Relaxed structures: SiGe

In strained SiGe, one Ge atom in 16 (next to 3 Ge and 1 Si) was replaced by S, As or Bi. All runs used one cell of 32 atoms, in which the atoms and the lattice normal to the strained plane relaxed.

SiGe (P21/m), under -1.2% of biaxial strain in the (001) plane ({110} on the underlying cubic axes), relaxed in PBE (GPAW):
{"group": "P2_1/m", "cell": {"a": 5.532, "b": 3.925, "c": 7.984, "beta": 90.07}, "sites": [["Ge", "2e", 0.1319, 0.25, 0.498], ["Ge", "2e", 0.3799, 0.25, 0.7571], ["Si", "2e", 0.1203, 0.25, 0.0022], ["Si", "2e", 0.3678, 0.25, 0.2434]]}

S substituting for Ge (next to 3 Ge and 1 Si) in SiGe (P21/m), under -1.2% of biaxial strain in the (001) plane ({110} on the underlying cubic axes), 1 in 16, relaxed in PBE (GPAW):
32
Lattice="7.851 -5.5318 -0.0386 -7.851 -5.5318 -0.0386 0 -5.5775 -8.109" pbc="T T T"
Si -6.854 -11.769 -8.144
Si -2.96 -11.769 -8.144
Si -0.988 -10.424 -8.11
Si 6.876 -10.424 -8.11
Si -4.907 -10.429 -8.043
Si 2.944 -9.12 -6.256
Si -0.97 -14.591 -6.207
Ge 0.998 -13.202 -6.242
Si -0.992 -9.059 -6.168
Ge -2.961 -7.671 -6.203
Si -4.907 -9.083 -6.134
Ge 0.986 -7.687 -6.134
Ge 4.902 -7.687 -6.134
S 2.944 -10.413 -4.358
Ge 0.941 -11.853 -4.159
Ge -4.907 -10.344 -4.091
Ge -0.988 -10.32 -4.105
Ge -2.904 -6.321 -4.121
Ge -0.975 -4.788 -4.067
Ge 0.981 -6.309 -4.038
Ge 4.908 -6.309 -4.038
Ge -0.985 -8.936 -2.02
Si 1.005 -7.581 -1.983
Si 4.883 -7.581 -1.983
Si -6.835 -7.534 -1.999
Si -2.979 -7.534 -1.999
Ge -0.978 -3.404 -1.981
Ge 2.944 -3.44 -1.983
Ge 2.944 -8.985 -1.906
Si 0.966 -6.188 -0.086
Si 4.923 -6.188 -0.086
Si 2.944 -4.889 -0.056

As substituting for Ge (next to 3 Ge and 1 Si) in SiGe (P21/m), under -1.2% of biaxial strain in the (001) plane ({110} on the underlying cubic axes), 1 in 16, relaxed in PBE (GPAW):
32
Lattice="7.851 -5.5317 -0.0056 -7.851 -5.5317 -0.0056 0 -5.53 -8.0353" pbc="T T T"
Si -4.907 -10.412 -8.005
Si -0.982 -10.391 -8.022
Si 2.944 -10.41 -8.028
Si 6.87 -10.391 -8.022
Ge -2.938 -13.165 -6.084
Ge 0.991 -13.165 -6.114
Si -4.907 -9.038 -6.089
Si -0.985 -9.03 -6.089
Si 2.944 -9.03 -6.119
Si 6.873 -9.03 -6.089
Ge -2.953 -7.633 -6.108
Ge 0.975 -7.634 -6.079
Ge 0.951 -11.824 -4.018
Ge -4.907 -10.321 -4.042
Ge -0.985 -10.312 -4.043
As 2.944 -10.318 -4.042
Ge -2.914 -6.292 -4.012
Ge 0.981 -6.265 -4.008
Ge 4.907 -6.265 -4.008
Ge -0.978 -4.781 -4.037
Ge -0.988 -8.958 -1.96
Si 0.967 -7.555 -1.968
Si 4.921 -7.555 -1.968
Ge -0.974 -3.426 -1.955
Ge 2.944 -8.936 -1.899
Si -6.854 -7.559 -1.945
Si -2.959 -7.559 -1.945
Ge 2.944 -3.439 -1.948
Si -6.871 -6.202 -0.017
Si -2.943 -6.202 -0.017
Si 0.979 -6.199 -0.034
Si 4.909 -6.199 -0.034

Bi substituting for Ge (next to 3 Ge and 1 Si) in SiGe (P21/m), under -1.2% of biaxial strain in the (001) plane ({110} on the underlying cubic axes), 1 in 16, relaxed in PBE (GPAW):
32
Lattice="7.851 -5.5317 -0.0027 -7.851 -5.5317 -0.0027 0 -5.5258 -8.1189" pbc="T T T"
Si -0.983 -10.38 -8.1
Si 6.871 -10.38 -8.1
Si -4.907 -10.408 -8.044
Si 2.944 -8.918 -6.347
Ge 0.972 -13.184 -6.189
Ge -2.913 -13.126 -6.169
Si -0.975 -9.048 -6.156
Si 6.864 -9.048 -6.156
Ge -2.935 -7.652 -6.186
Ge 0.951 -7.594 -6.167
Si -4.907 -9.041 -6.124
Ge 0.808 -11.934 -4.051
Ge -4.907 -10.316 -4.078
Ge -1.022 -10.314 -4.081
Bi 2.944 -10.295 -4.062
Ge -0.941 -4.782 -4.078
Ge -2.771 -6.402 -4.049
Ge 1.006 -6.27 -4.046
Ge 4.883 -6.27 -4.046
Ge -0.975 -8.983 -1.965
Si 0.947 -7.523 -1.963
Si 4.942 -7.523 -1.963
Ge -0.988 -3.451 -1.962
Ge 2.944 -3.435 -1.997
Si -2.932 -7.582 -1.95
Si 0.969 -2.051 -1.947
Ge 2.944 -8.83 -1.749
Si -6.885 -6.191 -0.03
Si -2.929 -6.191 -0.03
Si 0.966 -6.187 -0.02
Si 4.922 -6.187 -0.02
Si 2.944 -4.875 -0.042
